Triclinic Au2AlAsS4 from first principles

Au2AlAsS4 was built from Ag2AlAsS4 (P1) by replacing Ag by Au.

The geometry is from PBEsol (our DFT code, 420 eV cutoff). Values from the machine-learned potential MACE-MPA-0+D3(BJ) and r2SCAN (our DFT code) follow a separate relaxation.

Computing times, on virtual CPUs of a shared Intel Xeon server
Method | k-points | One run
PBEsol (our DFT code) | 5×4×5 | 2.3 min on 1 CPU
r2SCAN (our DFT code) | 5×4×5 | 3 min on 1 CPU
MACE-MPA-0+D3(BJ) | n/a | under 1 s on 1 CPU
One run is the wall time to compute the 8-atom cell from scratch, at fixed geometry with those k-points, plus any analysis of its bands, orbitals and charges, which differs between methods.

An atom moved by 1.3 Å as the cell relaxed, so its bonds may not be those that it was built with. The cell's proportions changed by 26% as it relaxed. The formation energy's elemental references include the S8 molecule.

Triclinic, P1 (No. 1), with a = 4.772 Å, b = 6.445 Å, c = 6.565 Å, α = 77.5°, β = 86.3°, γ = 69.6°
Al (0.590, 0.965, 0.508)
S (0.842, 0.767, 0.810), (0.563, 0.216, 0.200), (0.364, 0.741, 0.412), (0.208, 0.241, 0.665)
As (0.315, 0.562, 0.739)
Au (0.927, 0.164, 0.950), (0.854, 0.300, 0.417)

Property | Method and value
Band gap (eV) | PBEsol gives 1.36, r2SCAN gives 1.88
Formation energy (eV/atom) | PBEsol gives −0.276, MACE-MPA-0+D3(BJ) gives −0.301, r2SCAN gives −0.376
Volume per atom (Å³) | PBEsol gives 23.09, MACE-MPA-0+D3(BJ) gives 22.37, r2SCAN gives 24.98
Mean static permittivity | PBEsol gives 11.7, r2SCAN gives 8.5

In PBEsol the gap is indirect; the valence edge is mainly S p and Au d; the conduction edge is mainly As p and S p. GAM in the program VASP has no result, as it relaxes the crystal to another structure. The hybrid HISS in our DFT code has no result, as it relaxes the crystal to another structure.

At 0 K, PBEsol finds no imaginary vibration at the zone centre, though MACE-MPA-0+D3(BJ) finds a vibration that is very soft or unstable.